Relaxed structures: SrSe

Films of SrSe with (110) faces were cut to different thicknesses. Each has the bulk's composition, and bare surfaces. The in-plane lattice was held at the bulk's, and all atoms relaxed.

The (110) surface of SrSe (Fm-3m), 6.6 Å film, relaxed in PBEsol (GPAW):
6
Lattice="4.3849 0 0 0 6.2013 0 0 0 17.3873" pbc="T T F"
Se 2.192 0 6.505
Sr 2.192 3.101 6.631
Sr 0 0 8.694
Se 0 3.101 8.694
Sr 2.192 3.101 10.756
Se 2.192 0 10.883

The (110) surface of SrSe (Fm-3m), 11.0 Å film, relaxed in PBEsol (GPAW):
10
Lattice="4.3849 0 0 0 6.2013 0 0 0 21.7747" pbc="T T F"
Se 2.192 0 6.5
Sr 2.192 3.101 6.658
Sr 0 0 8.615
Se 0 3.101 8.68
Se 2.192 0 10.887
Sr 2.192 3.101 10.887
Se 0 3.101 13.095
Sr 0 0 13.16
Sr 2.192 3.101 15.117
Se 2.192 0 15.275

The (110) surface of SrSe (Fm-3m), 15.4 Å film, relaxed in PBEsol (GPAW):
14
Lattice="4.3849 0 0 0 6.2013 0 0 0 26.162" pbc="T T F"
Se 2.192 0 6.496
Sr 2.192 3.101 6.662
Sr 0 0 8.598
Se 0 3.101 8.679
Se 2.192 0 10.884
Sr 2.192 3.101 10.915
Sr 0 0 13.081
Se 0 3.101 13.081
Sr 2.192 3.101 15.247
Se 2.192 0 15.278
Se 0 3.101 17.483
Sr 0 0 17.564
Sr 2.192 3.101 19.5
Se 2.192 0 19.666

The (110) surface of SrSe (Fm-3m), 19.7 Å film, relaxed in PBEsol (GPAW):
18
Lattice="4.3849 0 0 0 6.2013 0 0 0 30.5494" pbc="T T F"
Se 2.192 0 6.493
Sr 2.192 3.101 6.663
Sr 0 0 8.593
Se 0 3.101 8.678
Se 2.192 0 10.88
Sr 2.192 3.101 10.919
Sr 0 0 13.064
Se 0 3.101 13.08
Se 2.192 0 15.275
Sr 2.192 3.101 15.275
Sr 0 0 17.485
Se 0 3.101 17.47
Sr 2.192 3.101 19.63
Se 2.192 0 19.669
Se 0 3.101 21.871
Sr 0 0 21.956
Sr 2.192 3.101 23.887
Se 2.192 0 24.056
